Relaxed structures: CdPd3O4

One point defect at a time was put into CdPd3O4: Pd vacancy; Cd vacancy; Cd interstitial. The perfect cell has 32 atoms. Its lattice was held, and the atoms relaxed.

CdPd3O4 (Pm-3n), relaxed in r2SCAN:
{"group": "Pm-3n", "cell": {"a": 5.758}, "sites": [["Cd", "2a", 0, 0, 0], ["O", "8e", 0.25, 0.25, 0.25], ["Pd", "6c", 0, 0.5, 0.25]]}

CdPd3O4 (Pm-3n), relaxed in PBEsol:
{"group": "Pm-3n", "cell": {"a": 5.728}, "sites": [["Cd", "2a", 0, 0, 0], ["O", "8e", 0.25, 0.25, 0.25], ["Pd", "6c", 0, 0.5, 0.25]]}

CdPd3O4 (Pm-3n), relaxed in r2SCAN+rVV10:
{"group": "Pm-3n", "cell": {"a": 5.737}, "sites": [["Cd", "2a", 0, 0, 0], ["O", "8e", 0.25, 0.25, 0.25], ["Pd", "6c", 0, 0.5, 0.25]]}

A neutral Pd vacancy in CdPd3O4 (Pm-3n), 32-atom cell, relaxed in r2SCAN:
{"group": "I-42m", "cell": {"a": 8.143, "c": 11.516}, "sites": [["Cd", "8i", 0.2339, 0.2339, 0.3838], ["O", "8f", 0, 0.2486, 0], ["O", "8g", 0, 0.2613, 0.5], ["O", "16j", 0.0001, 0.2495, 0.2518], ["Pd", "2a", 0, 0, 0], ["Pd", "4e", 0, 0, 0.2518], ["Pd", "16j", 0.1208, 0.376, 0.1244]]}

A neutral Pd vacancy in CdPd3O4 (Pm-3n), 32-atom cell, relaxed in PBEsol:
{"group": "I-42m", "cell": {"a": 8.1, "c": 11.455}, "sites": [["Cd", "8i", 0.2342, 0.2342, 0.3833], ["O", "8f", 0, 0.2488, 0], ["O", "8g", 0, 0.2604, 0.5], ["O", "16j", 0.0022, 0.2494, 0.7496], ["Pd", "2a", 0, 0, 0], ["Pd", "4e", 0, 0, 0.2505], ["Pd", "16j", 0.1208, 0.376, 0.1244]]}

A neutral Pd vacancy in CdPd3O4 (Pm-3n), 32-atom cell, relaxed in r2SCAN+rVV10:
{"group": "I-42m", "cell": {"a": 8.114, "c": 11.474}, "sites": [["Cd", "8i", 0.2348, 0.2348, 0.383], ["O", "8f", 0, 0.2489, 0], ["O", "8g", 0, 0.2592, 0.5], ["O", "16j", 0.0015, 0.2496, 0.7492], ["Pd", "2a", 0, 0, 0], ["Pd", "4e", 0, 0, 0.2516], ["Pd", "16j", 0.1213, 0.3761, 0.1242]]}

A neutral Cd vacancy in CdPd3O4 (Pm-3n), 32-atom cell, relaxed in r2SCAN:
{"group": "Fm-3", "cell": {"a": 11.516}, "sites": [["Cd", "4b", 0, 0, 0.5], ["Cd", "8c", 0.25, 0.25, 0.25], ["O", "32f", 0.1229, 0.1229, 0.3771], ["O", "32f", 0.1319, 0.1319, 0.1319], ["Pd", "48h", 0, 0.1236, 0.2482]]}

A neutral Cd vacancy in CdPd3O4 (Pm-3n), 32-atom cell, relaxed in PBEsol:
{"group": "Fm-3", "cell": {"a": 11.455}, "sites": [["Cd", "4b", 0, 0, 0.5], ["Cd", "8c", 0.25, 0.25, 0.25], ["O", "32f", 0.1229, 0.1229, 0.3771], ["O", "32f", 0.1316, 0.1316, 0.1316], ["Pd", "48h", 0, 0.1236, 0.2482]]}

A neutral Cd vacancy in CdPd3O4 (Pm-3n), 32-atom cell, relaxed in r2SCAN+rVV10:
{"group": "Fm-3", "cell": {"a": 11.474}, "sites": [["Cd", "4b", 0, 0, 0.5], ["Cd", "8c", 0.25, 0.25, 0.25], ["O", "32f", 0.123, 0.123, 0.377], ["O", "32f", 0.1316, 0.1316, 0.1316], ["Pd", "48h", 0, 0.1236, 0.2482]]}

A neutral Cd interstitial in CdPd3O4 (Pm-3n), 32-atom cell, relaxed in r2SCAN:
33
Lattice="5.7579 0 5.7579 0 5.7579 5.7579 -5.7579 0 5.7579" pbc="T T T"
Pd 1.617 0.027 2.808
Pd -1.323 0.054 2.767
O 1.72 1.499 4.153
O -1.296 1.553 4.164
Pd 0.297 2.874 4.346
Cd 0.197 0.139 5.732
Pd -2.683 1.367 5.655
Pd 3.009 1.372 5.663
O 4.421 1.387 7.034
O -4.104 1.341 7.078
O -1.306 1.426 7.109
O 1.511 1.423 7.08
Pd 0.068 2.874 7.073
O -1.306 4.322 7.109
O 1.511 4.325 7.08
Cd -2.957 2.874 8.301
Pd 4.227 2.874 8.347
Cd 1.741 2.874 9.005
Pd -0.895 2.874 9.844
O -4.038 4.25 9.91
O 4.462 4.196 9.922
O -1.209 0.97 10.162
O 1.536 1.138 10.188
O 1.536 4.611 10.188
O -1.209 4.779 10.162
Pd -2.749 4.377 11.421
Pd 3.074 4.381 11.413
Cd -5.561 5.609 11.49
Cd 0.352 2.874 12.041
O -1.337 4.362 12.791
O 1.654 4.407 12.836
Pd -1.323 5.695 14.282
Pd 1.617 5.721 14.323

A neutral Cd interstitial in CdPd3O4 (Pm-3n), 32-atom cell, relaxed in PBEsol:
33
Lattice="5.7276 0 5.7276 0 5.7276 5.7276 -5.7276 0 5.7276" pbc="T T T"
Pd -1.321 0.051 2.748
Pd 1.614 0.028 2.788
O -1.295 1.542 4.148
O 1.722 1.5 4.114
Pd 0.293 2.859 4.334
Pd -2.669 1.356 5.621
Pd 2.992 1.363 5.626
Cd 0.191 0.147 5.705
O -4.078 1.325 7.034
O 1.511 1.414 7.041
O 4.382 1.376 6.999
Pd 0.077 2.859 7.044
O 1.511 4.304 7.041
O -1.297 1.42 7.069
O -1.297 4.298 7.069
Cd -2.932 2.859 8.245
Pd 4.196 2.859 8.305
Cd 1.727 2.859 8.994
Pd -0.889 2.859 9.802
O -4.006 4.218 9.842
O 4.432 4.176 9.875
O -1.199 0.968 10.103
O 1.524 1.106 10.137
O 1.524 4.613 10.137
O -1.199 4.75 10.103
Pd 3.059 4.362 11.349
Pd -2.735 4.355 11.353
Cd -5.536 5.571 11.433
Cd 0.349 2.859 11.999
O -1.346 4.342 12.726
O 1.649 4.394 12.762
Pd -1.321 5.667 14.203
Pd 1.614 5.69 14.243

A neutral Cd interstitial in CdPd3O4 (Pm-3n), 32-atom cell, relaxed in r2SCAN+rVV10:
33
Lattice="5.7371 0 5.7371 0 5.7371 5.7371 -5.7371 0 5.7371" pbc="T T T"
Pd 1.604 0.019 2.804
Pd -1.32 0.057 2.753
O 1.704 1.486 4.147
O -1.296 1.549 4.151
Pd 0.29 2.864 4.341
Pd -2.681 1.365 5.639
Pd 3.002 1.368 5.641
Cd 0.192 0.146 5.713
O 4.423 1.377 6.994
O -4.094 1.333 7.063
O -1.304 1.421 7.084
O 1.512 1.422 7.059
Pd 0.068 2.864 7.052
O -1.304 4.307 7.084
O 1.512 4.305 7.059
Cd -2.957 2.864 8.282
Pd 4.233 2.864 8.301
Cd 1.768 2.864 8.96
Pd -0.882 2.864 9.786
O -4.033 4.242 9.884
O 4.441 4.178 9.888
O -1.206 0.964 10.12
O -1.206 4.764 10.12
O 1.513 1.148 10.162
O 1.513 4.58 10.162
Pd -2.735 4.359 11.379
Pd 3.057 4.362 11.376
Cd -5.545 5.581 11.451
Cd 0.366 2.864 11.968
O -1.314 4.35 12.731
O 1.643 4.394 12.8
Pd -1.32 5.671 14.227
Pd 1.604 5.709 14.279
